Trigonal Cd2Ge2N3Br3 from first principles

This crystal was derived from Cd2Ge2N3Cl3 (R3; itself made from Al2O3 by substitution) by replacing Cl by Br.

The geometry is from r2SCAN (VASP, 520 eV cutoff) under symmetry constraints. Single-point runs followed with the hybrid HSE06 (VASP). Values from the machine-learned potential SevenNet-0 follow a separate relaxation.

Computing times, on virtual CPUs of a shared Intel Xeon server
Method | k-points | One run
r2SCAN (VASP) | 7×7×7 | 3.4 min on 8 CPUs
HSE06 (VASP) | 4×4×4 | 11 min on 16 CPUs
SevenNet-0 | n/a | under 1 s on 1 CPU
One run is the wall time to compute the 10-atom cell from scratch, at fixed geometry with those k-points, plus any analysis of its bands, orbitals and charges, which differs between methods.

A machine-learned potential finds that this structure, once disturbed, distorts and gains at least 234 meV per atom. The formation energy's elemental references include the Br2 molecule.

The crystal is trigonal (R3). Its primitive cell in fractional coordinates:
a, b, c = 7.189, 7.189, 7.189 Å; α, β, γ = 47.25°, 47.25°, 47.25°
N 0.2064 0.9928 0.5767
N 0.5767 0.2064 0.9928
N 0.9928 0.5767 0.2064
Br 0.4273 0.7231 0.0644
Br 0.0644 0.4273 0.7231
Br 0.7231 0.0644 0.4273
Ge 0.3105 0.3105 0.3105
Ge 0.9371 0.9371 0.9371
Cd 0.1644 0.1644 0.1644
Cd 0.5972 0.5972 0.5972

Property | Method and value
Band gap (eV) | r2SCAN gives 0.04, HSE06 gives 0.64
Formation energy (eV/atom) | r2SCAN gives −0.118, SevenNet-0 gives −0.049
Volume per atom (Å³) | r2SCAN gives 18.32, SevenNet-0 gives 19.00

The r2SCAN gap is so narrow that the bands may be crossed or inverted.

At 0 K, SevenNet-0 finds it unstable, with imaginary vibration at the zone centre (down to 25i cm⁻¹).